Relaxed structures: K2CuAs

Films of K2CuAs with (010) faces were cut to different thicknesses. Each has the bulk's composition, and bare surfaces. Indices refer to the conventional cell of the ordered crystal (Cmcm). The in-plane lattice was held at the bulk's, and all atoms relaxed.

The (010) surface of K2CuAs (Cmcm), 7.6 Å film, relaxed in PBE (VASP):
16
Lattice="5.9595 0 0 0 10.1511 0 0 0 20.4644" pbc="T T F"
K 4.47 2.852 6.626
K 4.47 7.299 6.626
As 4.47 0 7.862
As 4.47 5.076 9.041
K 1.49 3.015 9.216
K 1.49 7.136 9.216
Cu 0.193 0 9.44
Cu 2.787 0 9.44
Cu 3.173 5.076 11.024
Cu 5.766 5.076 11.024
K 4.47 2.06 11.248
K 4.47 8.091 11.248
As 1.49 0 11.423
As 1.49 5.076 12.602
K 1.49 2.224 13.838
K 1.49 7.927 13.838

The (010) surface of K2CuAs (Cmcm), 11.4 Å film, relaxed in PBE (VASP):
24
Lattice="5.9595 0 0 0 10.1511 0 0 0 24.2755" pbc="T T F"
K 4.47 3.025 6.664
K 4.47 7.126 6.664
As 4.47 0 6.911
Cu 0.198 0 8.461
Cu 2.781 0 8.461
K 1.49 3.23 9.536
K 1.49 6.921 9.536
As 4.47 5.076 10.272
As 1.49 0 10.424
K 4.47 1.701 10.914
K 4.47 8.45 10.914
Cu 0 5.076 12.138
Cu 2.98 5.076 12.138
K 1.49 1.701 13.361
K 1.49 8.45 13.361
As 4.47 0 13.851
As 1.49 5.076 14.003
K 4.47 3.23 14.739
K 4.47 6.921 14.739
Cu 3.178 0 15.814
Cu 5.761 0 15.814
As 1.49 0 17.365
K 1.49 3.025 17.611
K 1.49 7.126 17.611

The (010) surface of K2CuAs (Cmcm), 15.2 Å film, relaxed in PBE (VASP):
32
Lattice="5.9595 0 0 0 10.1511 0 0 0 28.0866" pbc="T T F"
K 4.47 3.04 6.826
K 4.47 7.111 6.826
As 4.47 0 7.108
Cu 0.189 0 8.675
Cu 2.791 0 8.675
K 1.49 3.161 9.468
K 1.49 6.99 9.468
As 4.47 5.076 9.803
As 1.49 0 10.648
K 4.47 1.753 11.012
K 4.47 8.398 11.012
Cu 3.104 5.076 11.767
Cu 5.835 5.076 11.767
K 1.49 1.663 13.487
As 1.49 5.076 13.49
K 1.49 8.488 13.487
As 4.47 0 14.597
K 4.47 3.412 14.599
K 4.47 6.739 14.599
Cu 0.124 0 16.32
Cu 2.855 0 16.32
K 1.49 3.322 17.075
K 1.49 6.829 17.075
As 4.47 5.076 17.439
As 1.49 0 18.283
K 4.47 1.915 18.619
K 4.47 8.236 18.619
Cu 3.169 5.076 19.412
Cu 5.77 5.076 19.412
As 1.49 5.076 20.979
K 1.49 2.035 21.261
K 1.49 8.116 21.261

The (010) surface of K2CuAs (Cmcm), 19.1 Å film, relaxed in PBE (VASP):
40
Lattice="5.9595 0 0 0 10.1511 0 0 0 31.8977" pbc="T T F"
K 4.47 3.04 6.795
K 4.47 7.111 6.795
As 4.47 0 6.974
Cu 0.186 0 8.541
Cu 2.793 0 8.541
K 1.49 3.199 9.5
K 1.49 6.952 9.5
As 4.47 5.076 10.061
As 1.49 0 10.501
K 4.47 1.714 10.989
K 4.47 8.437 10.989
Cu 3.06 5.076 11.991
Cu 5.88 5.076 11.991
K 1.49 1.696 13.348
K 1.49 8.455 13.348
As 1.49 5.076 13.775
As 4.47 0 14.138
K 4.47 3.353 14.768
K 4.47 6.798 14.768
Cu 0 0 15.949
Cu 2.98 0 15.949
K 1.49 3.353 17.13
K 1.49 6.798 17.13
As 1.49 0 17.759
As 4.47 5.076 18.123
K 4.47 1.696 18.55
K 4.47 8.455 18.55
Cu 0.08 5.076 19.907
Cu 2.9 5.076 19.907
K 1.49 1.714 20.909
K 1.49 8.437 20.909
As 4.47 0 21.397
As 1.49 5.076 21.836
K 4.47 3.199 22.398
K 4.47 6.952 22.398
Cu 3.166 0 23.357
Cu 5.773 0 23.357
As 1.49 0 24.923
K 1.49 3.04 25.103
K 1.49 7.111 25.103
